Relaxed structures: Ti2FeRh5B2

One point defect at a time was put into Ti2FeRh5B2: B vacancy; Ti vacancy; Rh vacancy (4-fold site). The perfect cell has 40 atoms. Its lattice was held, and the atoms relaxed.

A neutral B vacancy in Ti2FeRh5B2 (P4/mbm), 40-atom cell, spin-polarized, relaxed in r2SCAN:
{"group": "Amm2", "cell": {"a": 6.059, "b": 12.867, "c": 12.867}, "sites": [["B", "2a", 0, 0, 0.1214], ["B", "2b", 0.5, 0, 0.1201], ["B", "2b", 0.5, 0, 0.8733], ["B", "4d", 0, 0.1253, 0.5001], ["B", "4e", 0.5, 0.1247, 0.5003], ["Fe", "4d", 0, 0.2483, 0.751], ["Fe", "4e", 0.5, 0.2472, 0.7513], ["Rh", "4c", 0.2484, 0, 0.5018], ["Rh", "4c", 0.2504, 0, 0.9995], ["Rh", "8f", 0.2492, 0.18, 0.6061], ["Rh", "8f", 0.2493, 0.1073, 0.8215], ["Rh", "8f", 0.2498, 0.178, 0.3931], ["Rh", "8f", 0.25, 0.1069, 0.179], ["Ti", "2a", 0, 0, 0.3241], ["Ti", "2a", 0, 0, 0.6827], ["Ti", "2b", 0.5, 0, 0.3244], ["Ti", "2b", 0.5, 0, 0.6774], ["Ti", "4d", 0, 0.1735, 0.9982], ["Ti", "4e", 0.5, 0.1753, 0.9994]]}

A neutral B vacancy in Ti2FeRh5B2 (P4/mbm), 40-atom cell, spin-polarized, relaxed in PBEsol:
{"group": "Amm2", "cell": {"a": 6.149, "b": 12.644, "c": 12.644}, "sites": [["B", "2a", 0, 0, 0.1234], ["B", "2b", 0.5, 0, 0.1185], ["B", "2b", 0.5, 0, 0.873], ["B", "4d", 0, 0.1255, 0.5003], ["B", "4e", 0.5, 0.1251, 0.5006], ["Fe", "4d", 0, 0.2498, 0.7506], ["Fe", "4e", 0.5, 0.2455, 0.7521], ["Rh", "4c", 0.2466, 0, 0.9989], ["Rh", "4c", 0.2488, 0, 0.5016], ["Rh", "8f", 0.2444, 0.1072, 0.8203], ["Rh", "8f", 0.2493, 0.1809, 0.6065], ["Rh", "8f", 0.25, 0.1789, 0.3928], ["Rh", "8f", 0.2524, 0.1073, 0.1801], ["Ti", "2a", 0, 0, 0.3239], ["Ti", "2a", 0, 0, 0.6818], ["Ti", "2b", 0.5, 0, 0.3242], ["Ti", "2b", 0.5, 0, 0.678], ["Ti", "4d", 0, 0.1739, 0.9992], ["Ti", "4e", 0.5, 0.1744, 0.9985]]}

A neutral Ti vacancy in Ti2FeRh5B2 (P4/mbm), 40-atom cell, spin-polarized, relaxed in r2SCAN:
{"group": "Amm2", "cell": {"a": 6.059, "b": 12.867, "c": 12.867}, "sites": [["B", "2a", 0, 0, 0.1255], ["B", "2a", 0, 0, 0.8683], ["B", "2b", 0.5, 0, 0.1254], ["B", "2b", 0.5, 0, 0.8734], ["B", "4d", 0, 0.1256, 0.5013], ["B", "4e", 0.5, 0.1243, 0.5001], ["Fe", "4d", 0, 0.2485, 0.7492], ["Fe", "4e", 0.5, 0.2499, 0.7498], ["Rh", "4c", 0.2451, 0, 0.5034], ["Rh", "4c", 0.2489, 0, 0.0001], ["Rh", "8f", 0.2486, 0.1775, 0.3926], ["Rh", "8f", 0.2505, 0.1063, 0.1796], ["Rh", "8f", 0.2509, 0.1077, 0.8225], ["Rh", "8f", 0.2519, 0.1823, 0.6051], ["Ti", "2a", 0, 0, 0.3251], ["Ti", "2b", 0.5, 0, 0.3311], ["Ti", "2b", 0.5, 0, 0.675], ["Ti", "4d", 0, 0.175, 0.9998], ["Ti", "4e", 0.5, 0.1762, 0.9972]]}

A neutral Ti vacancy in Ti2FeRh5B2 (P4/mbm), 40-atom cell, spin-polarized, relaxed in PBEsol:
{"group": "Amm2", "cell": {"a": 6.149, "b": 12.644, "c": 12.644}, "sites": [["B", "2a", 0, 0, 0.1251], ["B", "2a", 0, 0, 0.8684], ["B", "2b", 0.5, 0, 0.1244], ["B", "2b", 0.5, 0, 0.8727], ["B", "4d", 0, 0.1268, 0.5027], ["B", "4e", 0.5, 0.1235, 0.4999], ["Fe", "4d", 0, 0.2489, 0.7488], ["Fe", "4e", 0.5, 0.2498, 0.2507], ["Rh", "4c", 0.2415, 0, 0.5034], ["Rh", "4c", 0.2487, 0, 0.9998], ["Rh", "8f", 0.2472, 0.178, 0.3925], ["Rh", "8f", 0.2496, 0.1082, 0.8212], ["Rh", "8f", 0.2512, 0.1063, 0.1809], ["Rh", "8f", 0.2532, 0.1832, 0.6059], ["Ti", "2a", 0, 0, 0.3244], ["Ti", "2b", 0.5, 0, 0.3318], ["Ti", "2b", 0.5, 0, 0.6741], ["Ti", "4d", 0, 0.1746, 0.9998], ["Ti", "4e", 0.5, 0.1759, 0.996]]}

A neutral Rh vacancy (4-fold site) in Ti2FeRh5B2 (P4/mbm), 40-atom cell, spin-polarized, relaxed in r2SCAN:
{"group": "Cmmm", "cell": {"a": 12.867, "b": 12.867, "c": 6.059}, "sites": [["B", "8n", 0, 0.1264, 0.2508], ["B", "8o", 0.1179, 0.5, 0.2447], ["Fe", "8m", 0.25, 0.25, 0.247], ["Rh", "2a", 0, 0, 0], ["Rh", "2c", 0, 0.5, 0.5], ["Rh", "2d", 0, 0, 0.5], ["Rh", "8p", 0.1067, 0.1785, 0], ["Rh", "8p", 0.1668, 0.3937, 0], ["Rh", "8q", 0.1067, 0.1795, 0.5], ["Rh", "8q", 0.179, 0.3931, 0.5], ["Ti", "8n", 0, 0.3316, 0.243], ["Ti", "8o", 0.1783, 0, 0.2494]]}

A neutral Rh vacancy (4-fold site) in Ti2FeRh5B2 (P4/mbm), 40-atom cell, spin-polarized, relaxed in PBEsol:
{"group": "Cmmm", "cell": {"a": 12.644, "b": 12.644, "c": 6.149}, "sites": [["B", "8n", 0, 0.1264, 0.2508], ["B", "8o", 0.1195, 0.5, 0.2468], ["Fe", "8m", 0.25, 0.25, 0.2461], ["Rh", "2a", 0, 0, 0], ["Rh", "2c", 0, 0.5, 0.5], ["Rh", "2d", 0, 0, 0.5], ["Rh", "8p", 0.1075, 0.1792, 0], ["Rh", "8p", 0.1662, 0.3935, 0], ["Rh", "8q", 0.1073, 0.1801, 0.5], ["Rh", "8q", 0.1803, 0.3922, 0.5], ["Ti", "8n", 0, 0.3315, 0.2435], ["Ti", "8o", 0.1775, 0, 0.2495]]}
